Relaxed structures: WO3

Biaxial strain was applied to WO3 in the (110) plane. Positive strain is tensile. The atoms and the rest of the lattice relaxed, so that the only stress is the imposed one.

WO3 (Pm-3m), -0.75% biaxial strain in the (110) plane, relaxed in PBEsol (GPAW):
{"group": "Cmmm", "cell": {"a": 5.335, "b": 5.407, "c": 3.773}, "sites": [["O", "2d", 0, 0, 0.5], ["O", "4e", 0.25, 0.25, 0], ["W", "2a", 0, 0, 0]]}

WO3 (Pm-3m), +0.75% biaxial strain in the (110) plane, relaxed in PBEsol (GPAW):
{"group": "Cmmm", "cell": {"a": 5.345, "b": 5.416, "c": 3.83}, "sites": [["O", "2d", 0, 0, 0.5], ["O", "4e", 0.25, 0.25, 0], ["W", "2a", 0, 0, 0]]}

WO3 (Pm-3m), +1.5% biaxial strain in the (110) plane, relaxed in PBEsol (GPAW):
{"group": "Cmmm", "cell": {"a": 5.314, "b": 5.456, "c": 3.858}, "sites": [["O", "2d", 0, 0, 0.5], ["O", "4e", 0.25, 0.25, 0], ["W", "2a", 0, 0, 0]]}

WO3 (Pm-3m), +1.5% biaxial strain in the (110) plane, other dimensions held, relaxed in PBEsol (GPAW):
{"group": "Cmmm", "cell": {"a": 5.376, "b": 5.456, "c": 3.858}, "sites": [["O", "2d", 0, 0, 0.5], ["O", "4e", 0.25, 0.25, 0], ["W", "2a", 0, 0, 0]]}
